Monoclinic VPt2Te6 from first principles

This crystal was modelled from VPt2Se6 (C2/m; itself made from PtSe2 by substitution) by replacing Se by Te.

How was it computed?
The geometry is from PBE+D3(BJ) (VASP, 500 eV cutoff) under symmetry constraints. Single-point runs followed with LDA (GPAW). Values from r2SCAN+rVV10 (VASP) follow a separate relaxation.

Computing times, on virtual CPUs of a shared server
Method | k-points | One run
PBE+D3(BJ) (VASP) | 7×5×7 | not given
LDA (GPAW) | 7×5×7 | 5.6 min on 8 CPUs
r2SCAN+rVV10 (VASP) | 7×5×7 | not given
HSE06 (VASP) | 4×3×4 | not given
One run is the wall time to compute the 9-atom cell from scratch, at fixed geometry with those k-points, plus any analysis of its bands, orbitals and charges, which differs between methods.

The density of states is a broadened average over interpolated bands, and can be 20% or more from the value at the Fermi level itself. The spins were started parallel, and another order may lie lower.

What does the calculation predict?
Method | Formation energy (eV/atom) | Spin moment per atom (μB) | Volume per atom (Å³) | Density of states at E_F (states/eV per atom)
PBE+D3(BJ) | −0.310 | 0.22 | 24.62 | 0.51
r2SCAN+rVV10 | n/a | 0.23 | 25.81 | 0.34
LDA | n/a | 0.21 | n/a | 0.62

It has no band gap in PBE+D3(BJ), and the states at the Fermi level are mainly V d and Te p.

Where are the atoms?
The crystal is monoclinic (C2/m). Its primitive cell in extended XYZ format, in Å:
9
Lattice="0 3.9392 0 -0.0208 0 5.4011 10.4134 -1.9696 -0.0366" pbc="T T T"
V 0 1.97 0
Te 5.765 0 1.392
Te 4.628 1.97 3.973
Te 2.329 1.97 1.397
Te 1.146 0 3.907
Te 9.247 1.97 1.457
Te 8.064 0 3.968
Pt 6.935 1.97 0.006
Pt 3.457 0 5.359